Relaxed structures: NiP2

In NiP2, every P atom was replaced by As or Sb. Each began in the structure of NiP2, and the atoms and the lattice relaxed within its symmetry.

NiP2 (Pnnm), relaxed in TM (VASP):
{"group": "Pnnm", "cell": {"a": 4.319, "b": 5.428, "c": 3.438}, "sites": [["Ni", "2a", 0, 0, 0], ["P", "4g", 0.2009, 0.3772, 0]]}

NiAs2 (Pnnm), relaxed in r2SCAN (our DFT code):
{"group": "Pnnm", "cell": {"a": 4.746, "b": 5.77, "c": 3.563}, "sites": [["As", "4g", 0.2051, 0.3703, 0], ["Ni", "2a", 0, 0, 0]]}

NiAs2 (Pnnm), relaxed in TM (VASP):
{"group": "Pnnm", "cell": {"a": 4.713, "b": 5.745, "c": 3.521}, "sites": [["As", "4g", 0.2057, 0.3683, 0], ["Ni", "2a", 0, 0, 0]]}

NiSb2 (Pnnm), relaxed in TM (VASP):
{"group": "Pnnm", "cell": {"a": 5.124, "b": 6.261, "c": 3.813}, "sites": [["Ni", "2a", 0, 0, 0], ["Sb", "4g", 0.2205, 0.3577, 0]]}

NiAs2 (Pnnm), held on the lattice of NiP2, relaxed in r2SCAN (our DFT code):
{"group": "Pnnm", "cell": {"a": 4.362, "b": 5.449, "c": 3.462}, "sites": [["As", "4g", 0.2117, 0.3677, 0], ["Ni", "2a", 0, 0, 0]]}

NiAs2 (Pnnm), held on the lattice of NiP2, relaxed in PBEsol (our DFT code):
{"group": "Pnnm", "cell": {"a": 4.316, "b": 5.418, "c": 3.447}, "sites": [["As", "4g", 0.2135, 0.3659, 0], ["Ni", "2a", 0, 0, 0]]}

NiAs2 (Pnnm), held on the lattice of NiP2, relaxed in TM (VASP):
{"group": "Pnnm", "cell": {"a": 4.32, "b": 5.427, "c": 3.437}, "sites": [["As", "4g", 0.2129, 0.3658, 0], ["Ni", "2a", 0, 0, 0]]}
